Relaxed structures: SnSi2

One point defect at a time was put into SnSi2: Si vacancy (next to 1 Si and 3 Sn); Sn vacancy (site 2 of 2); Si interstitial. The perfect cell has 24 atoms. Its lattice was held, and the atoms relaxed.

A neutral Si vacancy (next to 1 Si and 3 Sn) in SnSi2 (P3m1), 24-atom cell, relaxed in PBEsol (VASP):
23
Lattice="8.2113 0 0 -4.1056 7.1112 0 0 0 10.0803" pbc="T T T"
Si -0.008 2.37 0.601
Si 4.1 2.363 0.788
Si -2.054 5.926 0.788
Si 2.044 5.925 0.79
Si 2.016 1.201 1.428
Si 6.183 1.2 1.431
Si -0.006 4.704 1.431
Si 4.101 4.738 1.52
Sn 2.021 1.198 4.073
Sn 6.181 1.198 4.076
Sn -0.005 4.706 4.076
Sn 4.104 4.736 4.2
Si -0.005 7.108 5.038
Si -0.004 0.026 5.148
Si 2.024 3.538 5.148
Si -2.028 3.536 5.155
Sn -0.003 7.108 7.684
Sn -0.001 0.367 7.79
Sn -1.721 3.358 7.801
Sn 1.729 3.365 7.79
Si 4.106 2.432 8.498
Si -2.111 5.886 8.498
Si 2.106 5.89 8.499

A neutral Sn vacancy (site 2 of 2) in SnSi2 (P3m1), 24-atom cell, relaxed in PBEsol (VASP):
23
Lattice="8.2113 0 0 -4.1056 7.1112 0 0 0 10.0803" pbc="T T T"
Si 1.975 5.892 0.846
Si -0.09 2.288 0.919
Si -2.179 5.906 0.919
Si 4.03 2.338 0.973
Si -0.101 4.694 1.533
Si 6.084 1.115 1.659
Si 1.978 1.153 1.735
Si 3.998 4.728 1.659
Si 2.149 1.252 4.142
Sn -0.199 4.637 4.185
Sn 6.285 0.894 4.342
Sn 3.907 5.013 4.342
Si 1.931 3.407 5.047
Si -0.199 7.097 5.047
Si 5.915 3.426 5.075
Sn 3.979 7.049 7.243
Sn 1.925 3.467 7.675
Sn 6.091 3.528 7.692
Sn -0.15 7.062 7.675
Si 2 5.907 8.527
Si -0.106 2.19 8.607
Si -2.271 5.941 8.607
Si 4.022 2.333 8.673

A neutral Si interstitial in SnSi2 (P3m1), 24-atom cell, relaxed in PBEsol (VASP):
25
Lattice="8.2113 0 0 -4.1056 7.1112 0 0 0 10.0803" pbc="T T T"
Si 2.246 5.948 0.743
Si 4.167 2.364 0.778
Si 0.144 2.359 0.934
Si -1.876 5.934 0.932
Si 6.265 1.196 1.476
Si 4.237 4.729 1.471
Si 0.254 4.777 1.516
Si 2.188 1.201 1.595
Si 1.058 5.122 3.766
Sn -1.86 5.405 3.807
Sn 6.355 1.139 4.091
Sn 3.556 4.36 4.082
Sn 2.176 1.455 4.206
Si -3.931 6.867 4.989
Si 0.142 7.045 4.963
Si 0.751 3.395 5.307
Si -1.579 3.344 5.398
Sn 0.173 0.026 7.582
Sn 1.994 3.607 7.597
Sn 0.086 6.982 7.557
Sn 6.11 3.462 7.887
Si 3.99 2.249 8.5
Si 2.215 5.974 8.499
Si -1.959 5.891 8.639
Si 0.051 2.356 8.689
